Computed properties of KAgH2O2 (Pm)

KAgH2O2 was modelled from NaAgH2O2 (Pm; itself made from NaOH by substitution) by replacing Na by K.

The geometry is from PBEsol (VASP, 520 eV cutoff) under symmetry constraints. Single-point runs followed with LAK (VASP).

Computing times, on virtual CPUs of a shared server
Method | k-points | One run
PBEsol (VASP) | 11×10×7 | 3.6 min on 1 CPU
LAK (VASP) | 11×10×7 | 7.2 min on 2 CPUs
One run is the wall time to compute the 6-atom cell from scratch, at fixed geometry with those k-points, plus any analysis of its bands, orbitals and charges, which differs between methods.

An atom moved by 1.2 Å as the cell relaxed, so its bonds may not be those that it was built with. The cell's proportions changed by 89% as it relaxed. A machine-learned potential finds that this structure, once disturbed, distorts and gains at least 72 meV per atom.

The crystal is monoclinic (Pm). Its primitive cell in fractional coordinates:
a, b, c = 3.06, 4.117, 6.404 Å; α, β, γ = 90°, 75.67°, 90°
H 0.0766 0 0.2759
H 0.8685 0.5 0.6367
O 0.1485 0.5 0.6863
O 0.8061 0 0.2181
K 0.5169 0 0.8514
Ag 0.5834 0.5 0.3316

Ag has 1 H at 2.33 and 3 O at 2.23 to 2.33 Å.

Method | Band gap (eV) | Formation energy (eV/atom) | Volume per atom (Å³) | Harmonic-mean electron mass (m_e)
PBEsol | 0.99 | −0.915 | 13.03 | 0.468
LAK | 1.47 | n/a | n/a | n/a

In PBEsol the gap is indirect; the valence edge is mainly Ag d and O p. The machine-learned potential MACE-MPA-0 has no result, as it relaxes the crystal to another structure.